Crystal record: CsLiZnO2 (P3m1)

This crystal was derived from KLiZnO2 (P3m1) by replacing K by Cs.

Structure relaxed by r2SCAN in the program VASP. Also run on that structure: the hybrid HSE06 (Quantum ESPRESSO). Relaxed separately: PBEsol (Quantum ESPRESSO) and the machine-learned potential MACE-MPA-0.

Computing times, on virtual CPUs of a shared Intel Xeon server
Method | k-points | One run
r2SCAN (VASP) | 9×9×4 | not given
PBEsol (Quantum ESPRESSO) | 9×9×4 | 1.7 min on 1 CPU
LAK (VASP) | 9×9×4 | not given
HSE06 (Quantum ESPRESSO) | 5×5×2 | 3.5 min on 8 CPUs
DD-r2SCANH (VASP) | 5×5×2 | not given
MACE-MPA-0 | n/a | under 1 s on 1 CPU
One run is the wall time to compute the 5-atom cell from scratch, at fixed geometry with those k-points, plus any analysis of its bands, orbitals and charges, which differs between methods. One run of DD-r2SCANH (VASP) leaves out the run for its permittivity.

The crystal is trigonal (P3m1). Its primitive cell in extended XYZ format, in Å:
5
Lattice="3.483 0 0 -1.7415 3.0164 0 0 0 7.0583" pbc="T T T"
Li 0 2.011 2.538
O 0 2.011 4.636
O 1.742 1.005 2.163
Cs 0 0 0.016
Zn 1.742 1.005 4.108

Property | Method and value
Band gap (eV) | r2SCAN gives 2.44, HSE06 gives 3.33, PBEsol gives 1.96
Formation energy (eV/atom) | r2SCAN gives −1.576, PBEsol gives −1.457, MACE-MPA-0 gives −1.462
Volume per atom (Å³) | r2SCAN gives 14.83, PBEsol gives 14.39, MACE-MPA-0 gives 15.35
Bulk modulus (GPa) | PBEsol gives 71, MACE-MPA-0 gives 59
Harmonic-mean electron mass (m_e) | r2SCAN gives 0.338, PBEsol gives 0.304
Harmonic-mean hole mass (m_e) | r2SCAN gives 1.99, PBEsol gives 1.77

In r2SCAN the gap is nearly direct; the valence edge is mainly O p; the conduction edge is mainly Zn s and O s. The hybrid DD-r2SCANH in the program VASP disagrees on the band gap, giving 4.35 eV. HLE17 in the program VASP has no result, as it failed a test of convergence.

At 0 K, r2SCAN finds no imaginary vibration at the zone centre.